Relaxed structures: Sr2Mn3Bi2O2

In Sr2Mn3Bi2O2, the spins of the Mn atoms were started parallel, alternating in sign from one plane of Mn to the next, or absent. The atoms, the lattice and the sizes of the moments relaxed in each state.

Sr2Mn3Bi2O2 (I4/mmm), spins ferromagnetic, relaxed in PBEsol (VASP):
{"group": "I4/mmm", "cell": {"a": 4.036, "c": 20.423}, "sites": [["Bi", "4e", 0, 0, 0.1653], ["Mn", "2a", 0, 0, 0], ["Mn", "4d", 0, 0.5, 0.25], ["O", "4c", 0, 0.5, 0], ["Sr", "4e", 0, 0, 0.4189]]}

Sr2Mn3Bi2O2 (started in I4/mmm), spins alternating (100) planes, relaxed in PBEsol (VASP):
{"group": "Immm", "cell": {"a": 4.127, "b": 4.149, "c": 20.339}, "sites": [["Bi", "4i", 0, 0, 0.1633], ["Mn", "2a", 0, 0, 0], ["Mn", "4j", 0, 0.5, 0.2496], ["O", "2b", 0, 0.5, 0.5], ["O", "2d", 0, 0.5, 0], ["Sr", "4i", 0, 0, 0.4201]]}

Sr2Mn3Bi2O2 (I4/mmm), no spin, relaxed in PBEsol (VASP):
{"group": "I4/mmm", "cell": {"a": 3.73, "c": 23.726}, "sites": [["Bi", "4e", 0, 0, 0.1715], ["Mn", "2a", 0, 0, 0], ["Mn", "4d", 0, 0.5, 0.25], ["O", "4c", 0, 0.5, 0], ["Sr", "4e", 0, 0, 0.4263]]}
